Cd4Hg2STe5 (P3m1)

The starting structure is that of CdTe (F-43m), with 1/3 of the Cd replaced by Hg and 1/6 of the Te replaced by S in one ordered arrangement.

The geometry is from PBE (VASP, 450 eV cutoff) under symmetry constraints. Single-point runs followed with the hybrid HSE06 (VASP). Values from the machine-learned potential MACE-MPA-0 follow a separate relaxation.

Computing times, on virtual CPUs of a shared server
Method | k-points | One run
PBE (VASP) | 7×7×1 | 3 min on 1 CPU
LAK (VASP) | 7×7×1 | 16 min on 2 CPUs
HSE06 (VASP) | 4×4×1 | 3.1 min on 16 CPUs
MACE-MPA-0 | n/a | 1 s on 1 CPU
One run is the wall time to compute the 12-atom cell from scratch, at fixed geometry with those k-points, plus any analysis of its bands, orbitals and charges, which differs between methods.

Spin-orbit coupling is left out of the properties listed below, though the crystal holds Hg and Te. The formation energy's elemental references include the S8 molecule.

Method | Band gap (eV) | Formation energy (eV/atom) | Volume per atom (Å³) | Bulk modulus (GPa)
PBE | 0.00 | −0.343 | 34.75 | 36
HSE06 | 0.26 | n/a | n/a | n/a
MACE-MPA-0 | n/a | −0.370 | 35.27 | 34

It has no band gap in PBE. Local-orbital LDA in the program CP2K disagrees on the volume per atom, giving 32.05 Å³. The force field Stillinger-Weber disagrees on the volume per atom, giving 32.23 Å³.

At 0 K, local-orbital LDA in the program CP2K finds no imaginary vibration at the zone centre, though MACE-MPA-0 finds a vibration that is very soft or unstable.

data_Cd4Hg2STe5
_symmetry_space_group_name_H-M 'P3m1'
_symmetry_Int_Tables_number 156
_cell_length_a 4.617
_cell_length_b 4.617
_cell_length_c 22.588
_cell_angle_alpha 90
_cell_angle_beta 90
_cell_angle_gamma 120
loop_
_atom_site_label
_atom_site_fract_x
_atom_site_fract_y
_atom_site_fract_z
S1 0.3333 0.6667 0.7919
Cd1 0.3333 0.6667 0.1651
Cd2 0.6667 0.3333 0.3365
Cd3 0 0 0.5076
Cd4 0.3333 0.6667 0.6784
Te1 0 0 0.1204
Te2 0.3333 0.6667 0.2915
Te3 0.6667 0.3333 0.4627
Te4 0 0 0.6337
Te5 0.6667 0.3333 0.9482
Hg1 0 0 0.9935
Hg2 0.6667 0.3333 0.8206